Relaxed structures: Fe2Ge

In Fe2Ge, one Fe atom in 18 (12-fold site) was replaced by Al or Cr. All runs used one cell of 27 atoms, in which the atoms and the lattice relaxed.

Fe2Ge (P-62m), spin-polarized, relaxed in PBEsol:
{"group": "P-62m", "cell": {"a": 6.583, "c": 2.871}, "sites": [["Fe", "3f", 0, 0.3797, 0], ["Fe", "3g", 0, 0.7146, 0.5], ["Ge", "1a", 0, 0, 0], ["Ge", "2d", "1/3", "2/3", 0.5]]}

Al substituting for Fe (12-fold site) in Fe2Ge (P-62m), 1 in 18, spin-polarized, relaxed in r2SCAN (doubtful: the cells may differ in a second way, such as a distortion that only some of them made, so their differences needn't come from the stated change):
{"group": "Amm2", "cell": {"a": 8.886, "b": 11.701, "c": 6.547}, "sites": [["Al", "2a", 0, 0, 0.725], ["Fe", "2b", 0.5, 0, 0.4069], ["Fe", "4c", 0.1666, 0, 0.4086], ["Fe", "4c", 0.329, 0, 0.7327], ["Fe", "4d", 0, 0.1424, 0.1314], ["Fe", "4e", 0.5, 0.183, 0.7994], ["Fe", "8f", 0.1687, 0.1798, 0.7955], ["Fe", "8f", 0.3365, 0.1501, 0.1307], ["Ge", "2b", 0.5, 0, 0.0225], ["Ge", "4c", 0.1739, 0, 0.0355], ["Ge", "4d", 0, 0.1742, 0.4836], ["Ge", "8f", 0.3323, 0.1655, 0.4897]]}

Al substituting for Fe (12-fold site) in Fe2Ge (P-62m), 1 in 18, spin-polarized, relaxed in PBEsol:
{"group": "Amm2", "cell": {"a": 8.378, "b": 11.614, "c": 6.658}, "sites": [["Al", "2a", 0, 0, 0.708], ["Fe", "2b", 0.5, 0, 0.3847], ["Fe", "4c", 0.1651, 0, 0.3887], ["Fe", "4c", 0.33, 0, 0.7193], ["Fe", "4d", 0, 0.1452, 0.1393], ["Fe", "4e", 0.5, 0.1839, 0.8115], ["Fe", "8f", 0.1666, 0.179, 0.8025], ["Fe", "8f", 0.3361, 0.1514, 0.1431], ["Ge", "2b", 0.5, 0, 0.0127], ["Ge", "4c", 0.1734, 0, 0.025], ["Ge", "4d", 0, 0.1758, 0.4827], ["Ge", "8f", 0.3328, 0.1657, 0.4947]]}

Cr substituting for Fe (12-fold site) in Fe2Ge (P-62m), 1 in 18, spin-polarized, relaxed in r2SCAN (doubtful: the cells may differ in a second way, such as a distortion that only some of them made, so their differences needn't come from the stated change):
{"group": "Amm2", "cell": {"a": 9.113, "b": 11.308, "c": 6.642}, "sites": [["Cr", "2a", 0, 0, 0.7228], ["Fe", "2b", 0.5, 0, 0.3735], ["Fe", "4c", 0.1652, 0, 0.3716], ["Fe", "4c", 0.3328, 0, 0.7234], ["Fe", "4d", 0, 0.1345, 0.1397], ["Fe", "4e", 0.5, 0.2026, 0.8166], ["Fe", "8f", 0.1693, 0.2012, 0.8118], ["Fe", "8f", 0.3369, 0.1379, 0.1383], ["Ge", "2b", 0.5, 0, 0.989], ["Ge", "4c", 0.1703, 0, 0.9938], ["Ge", "4d", 0, 0.1674, 0.5024], ["Ge", "8f", 0.3324, 0.1618, 0.5049]]}

Cr substituting for Fe (12-fold site) in Fe2Ge (P-62m), 1 in 18, spin-polarized, relaxed in PBEsol (doubtful: it relaxed to a cell whose proportions differ from the given one's by over 8%):
{"group": "Amm2", "cell": {"a": 8.388, "b": 11.487, "c": 6.672}, "sites": [["Cr", "2a", 0, 0, 0.7142], ["Fe", "2b", 0.5, 0, 0.3735], ["Fe", "4c", 0.166, 0, 0.3745], ["Fe", "4c", 0.3318, 0, 0.7063], ["Fe", "4d", 0, 0.1439, 0.1436], ["Fe", "4e", 0.5, 0.1893, 0.8124], ["Fe", "8f", 0.1661, 0.1887, 0.8118], ["Fe", "8f", 0.3359, 0.1444, 0.148], ["Ge", "2b", 0.5, 0, 0.994], ["Ge", "4c", 0.1701, 0, 0.0013], ["Ge", "4d", 0, 0.1678, 0.4978], ["Ge", "8f", 0.3324, 0.167, 0.5018]]}
